Orthorhombic ZnCdTi2C2Se2 from first principles

ZnCdTi2C2Se2 was modelled from CdSnCSe (Pmm2; itself made from ZnSnP2 by substitution) by replacing Sn by Ti, then making a 1 + 1 superlattice of Cd and Zn (010) planes (on the ordered crystal's own axes).

We optimised the atoms and lattice with plane-wave PBE in Quantum ESPRESSO, keeping the symmetry. We then ran r2SCAN (VASP) on the result. For comparison we relaxed it with the machine-learned potential PET-MAD-S 1.6.

Computing times, on virtual CPUs of a shared server
Method | k-points | One run
PBE (Quantum ESPRESSO) | 12×7×5 | 2.3 min on 8 CPUs
r2SCAN (VASP) | 12×7×5 | not given
PET-MAD-S 1.6 | n/a | under 1 s on 1 CPU
One run is the wall time to compute the 8-atom cell from scratch, at fixed geometry with those k-points, plus any analysis of its bands, orbitals and charges, which differs between methods.

The density of states is a broadened average over interpolated bands, and can be 20% or more from the value at the Fermi level itself. The formation energy's elemental references include diamond-cubic C.

The crystal is orthorhombic (Pmm2). Its primitive cell in POSCAR format:
ZnCdTi2C2Se2
1.0
3.5355 0 0
0 5.5628 0
0 0 7.6746
C Se Zn Cd Ti
2 2 1 1 2
Direct
0 0.738 0.2313
0 0.738 0.7687
0.5 0.2642 0
0.5 0.3023 0.5
0 0.9158 0
0 0.9054 0.5
0.5 0.5682 0.2395
0.5 0.5682 0.7605

At 0 K, local-orbital LDA in the program SIESTA finds no imaginary vibration at the zone centre.

Method | Formation energy (eV/atom) | Volume per atom (Å³) | Bulk modulus (GPa) | Density of states within 0.4 eV of E_F (states/eV per atom)
PBE | −0.146 | 18.87 | n/a | 0.16
PET-MAD-S 1.6 | −0.301 | 18.49 | 88 | n/a
r2SCAN | n/a | n/a | n/a | 0.11

It has no band gap in PBE, and the states at the Fermi level are mainly Ti d and C p.